Magnetic moments of Mn3NiV8O16 (Cm)

The starting structure is that of Mg3FeCr8O16 (R3m), with Mg replaced by Mn, Fe replaced by Ni, and Cr replaced by V.

VASP relaxed the atoms and the lattice in PBE+U, with PBE PAW potentials (O, V_pv, Mn_pv, Ni_pv), a 520 eV cutoff, Gaussian smearing of 0.05 eV, U = 3.25 eV on V d, U = 3.9 eV on Mn d, U = 6.2 eV on Ni d and 4×4×4 k-points along the computed cell's own vectors. r2SCAN was run once at that geometry, with no U, from the same starting spins. The spins are collinear and spin–orbit coupling is left out, so no moment has an orbital part. An atom's moment is the part within a sphere round it, so the atoms' moments needn't add up to the cell's. In a test, such moments on V to Ni lay typically 0.2 to 0.4 μB from measured ordered moments. In a test, a search of spin orders like the one below ended with antiparallel spins for three in four known antiferromagnets, and with parallel ones for seven in eight ferromagnets.

Computing times, on virtual CPUs of a shared Intel Xeon server
Method | k-points | Work | Runs | Total CPU time
PBE+U (VASP) | 4×4×4 | 1 cell of 28 atoms, relaxed | 8 | 47 h
r2SCAN (VASP) | 4×4×4 | 1 cell of 28 atoms, fixed geometry | 1 | 6 h
A total includes any relaxation, mostly from another method's geometry, and further runs for band edges, spin states, other properties or references, whose cells and meshes can differ.

The PBE+U formation energy is against the pure elements, each relaxed by the same method but with no U on V, Mn or Ni. It includes the fitted corrections of Wang et al. (2021) that the Materials Project uses: −0.687 eV for each O, −1.700 eV for each V, −1.668 eV for each Mn and −2.541 eV for each Ni. In a test on known compounds, such values lay typically 0.05 eV per atom from measured enthalpies, and over 0.18 in one case of ten. It doesn't show whether the crystal is stable against other compounds.

The crystal is monoclinic, Cm (No. 8), with a = 10.641 Å, b = 6.091 Å, c = 10.608 Å, β = 109.7°. These and the sites are of the conventional cell, and the computed one has 28 atoms.

Element | Site | Position | Spin moment in PBE+U (μB) | Spin moment in r2SCAN (μB)
O | 2a | 0.1183, 0, 0.3543 | −0.01 | 0.01
O | 2a | 0.6141, 0, 0.8619 | 0.00 | −0.01
O | 2a | 0.8925, 0, 0.1311 | 0.00 | −0.04
O | 2a | 0.3943, 0, 0.6295 | −0.02 | −0.04
O | 4b | 0.1194, 0.2306, 0.1275 | −0.03 | −0.09
O | 4b | 0.1208, 0.2746, 0.6342 | −0.02 | −0.03
O | 2a | 0.3826, 0, 0.1434 | 0.02 | 0.06
O | 2a | 0.8844, 0, 0.6444 | 0.03 | 0.05
O | 2a | 0.6053, 0, 0.3709 | 0.01 | 0.03
O | 2a | 0.1072, 0, 0.8700 | 0.01 | 0.01
O | 4b | 0.3804, 0.2241, 0.3675 | 0.01 | 0.01
O | 4b | 0.3790, 0.2776, 0.8685 | 0.00 | 0.01
V | 2a | 0.0013, 0, 0.9993 | 1.87 | 1.78
V | 2a | 0.4995, 0, 0.5013 | 1.86 | 1.76
V | 2a | 0.2506, 0, 0.2485 | 1.87 | 1.76
V | 2a | 0.7484, 0, 0.7505 | 1.87 | 1.78
V | 4b | 0.4998, 0.2493, 0.2483 | −1.85 | −1.79
V | 4b | 0.0005, 0.2494, 0.7522 | −1.85 | −1.77
Mn | 2a | 0.1876, 0, 0.5612 | −4.57 | −4.44
Mn | 2a | 0.8125, 0, 0.4368 | 4.57 | 4.43
Mn | 2a | 0.3130, 0, 0.9374 | 4.57 | 4.43
Ni | 2a | 0.6889, 0, 0.0629 | −1.81 | −1.52

Net spin moment of the 28-atom cell: PBE+U gives 3.00 μB, r2SCAN gives 2.96 μB
Formation energy: PBE+U gives −2.357 eV/atom
Volume: PBE+U gives 11.56 Å³ per atom

In PBE+U the state given has antiparallel spins that don't cancel, and a gap at the computed k-points. Its spins started with sizes of 3 μB on V, 5 μB on Mn and 3 μB on Ni. The crystal was first relaxed from a start with parallel spins, and two other patterns of signs were then tried at that geometry. The lower lay 107 meV per atom of Mn, Ni or V below the first state, so it was relaxed in its turn and is the one given. The first had parallel spins, with a net moment of 33.00 μB for this cell. An order that wasn't tried may lie lower. The relaxation kept the symmetry of the atoms and their starting spins. Any distortions of under 0.02 Å were then averaged out. The crystal started in the space group R3m and ended in Cm. That change may belong to this one state at 0 K, and need not be seen in a sample.